Ru4PtAl5 (P4/mmm)

Ru4PtAl5 was derived from Ru4CoAl5 (P4/mmm) by replacing Co by Pt.

We optimised the atoms and lattice with plane-wave r2SCAN in our DFT code, keeping the symmetry. For comparison we relaxed it with PBEsol (our DFT code).

Computing times, on virtual CPUs of a shared AMD EPYC server
Method | k-points | One run
r2SCAN (our DFT code) | 12×12×2 | 56 s on 1 CPU
PBEsol (our DFT code) | 12×12×2 | 30 s on 1 CPU
r2SCAN+rVV10 (our DFT code) | 12×12×2 | 25 s on 1 CPU
r2SCAN-L (VASP) | 12×12×2 | not given
HSE06 (our DFT code) | 11×11×2 | 57 s on 4 CPUs
PBEsol+DMFT (w2dynamics) | 12×12×2 | not given
One run is the wall time to compute the 10-atom cell from scratch, at fixed geometry with those k-points, plus any analysis of its bands, orbitals and charges, which differs between methods. DMFT's k-points and times are for primitive cells, which can have fewer atoms, and one run covers its bands and all the iterations of its loop.

The resistivity is only the part that phonons cause in a perfect, ordered crystal, by the Boltzmann equation with harmonic phonons and no thermal expansion. In tests, half of 74 compounds measured 1.1 to 2 times r2SCAN's value, or 1.2 to 2.1 times PBEsol's, in part from their defects. A quarter measured more, carbides often several times as much, and a few about a third less than was computed. Spin-orbit coupling is left out, and can matter with Pt: in tests with Ta, W, Re, Ir and Pt, leaving it out put the resistivity 4 to 36% low. The mean over directions is the inverse of the mean conductivity, and is near a polycrystal's value.

The crystal is tetragonal (P4/mmm). Its primitive cell in POSCAR format:
Ru4PtAl5
1.0
3.006 0 0
0 3.006 0
0 0 14.8644
Al Pt Ru
5 1 4
Direct
0.5 0.5 0.5
0.5 0.5 0.1087
0.5 0.5 0.8913
0.5 0.5 0.3014
0.5 0.5 0.6986
0 0 0
0 0 0.2002
0 0 0.7998
0 0 0.4003
0 0 0.5997

At 0 K, r2SCAN finds no imaginary vibration in a supercell of 320 atoms.

Method | Formation energy (eV/atom) | Volume per atom (Å³) | Resistivity from phonons at 300 K (mean over directions), in μΩ cm | Bulk modulus (GPa)
r2SCAN | −0.825 | 13.43 | 11.8 | n/a
PBEsol | −0.741 | 13.35 | 11.6 | 217

It has no band gap in r2SCAN, and the states at the Fermi level are mainly Ru d. It has none in HSE06 either. Dynamical mean-field theory (PBEsol+DMFT in w2dynamics; U = 4.7 eV and J = 0.62 eV on Ru d) describes the paramagnet at 600 K. Such results depend on U and J. The paramagnet is a Fermi liquid. It has a mass enhancement of 1.2 and no large unscreened d moment.